CaMgPt2O6 (R3)

CaMgPt2O6 was modelled from MgPtO3 (R3c) by replacing 50% of the Mg by Zn in an ordered pattern, then replacing Zn by Ca.

Our DFT code relaxed the cell in r2SCAN, with our DFT code's soft PAW datasets, plane waves to 500 eV, Gaussian smearing of 0.02 eV. That geometry also served for the hybrid HSE06 (VASP). A copy was also relaxed with PBEsol (our DFT code).

Computing times, on virtual CPUs of a shared AMD EPYC server
Method | k-points | One run
r2SCAN (our DFT code) | 6×6×6 | 65 s on 1 CPU
PBEsol (our DFT code) | 6×6×6 | 30 s on 1 CPU
r2SCANh (VASP) | 3×3×3 | not given
HSE06 (VASP) | 3×3×3 | not given
One run is the wall time to compute the 10-atom cell from scratch, at fixed geometry with those k-points, plus any analysis of its bands, orbitals and charges, which differs between methods.

Spin-orbit coupling is left out of the properties listed below, though the crystal holds Pt.

data_CaMgPt2O6
_symmetry_space_group_name_H-M 'R3'
_symmetry_Int_Tables_number 146
_cell_length_a 5.367
_cell_length_b 5.367
_cell_length_c 13.586
_cell_angle_alpha 90
_cell_angle_beta 90
_cell_angle_gamma 120
loop_
_atom_site_label
_atom_site_fract_x
_atom_site_fract_y
_atom_site_fract_z
O1 0.0753 0.3649 0.2714
O2 0.3185 0.2944 0.1131
Ca1 0 0 0.9818
Mg1 0 0 0.4969
Pt1 0 0 0.2031
Pt2 0 0 0.7058

Ca has 6 O at 2.20 to 2.43 Å; Mg has 6 O at 2.08 to 2.11 Å; Pt has 6 O at 2.02 to 2.05 Å.

Property | Method and value
Band gap (eV) | r2SCAN gives 1.38, HSE06 gives 2.50, PBEsol gives 1.11
Formation energy (eV/atom) | r2SCAN gives −1.600, PBEsol gives −1.496
Volume per atom (Å³) | r2SCAN gives 11.30, PBEsol gives 11.21
Mean static permittivity | r2SCAN gives 13.6
Bulk modulus (GPa) | PBEsol gives 179
Harmonic-mean hole mass (m_e) | r2SCAN gives 1.97, PBEsol gives 1.93

In r2SCAN the gap is nearly direct; the valence edge is mainly O p and Pt d; the conduction edge is mainly Pt d and O p.

At 0 K, r2SCAN finds no imaginary vibration at the zone centre.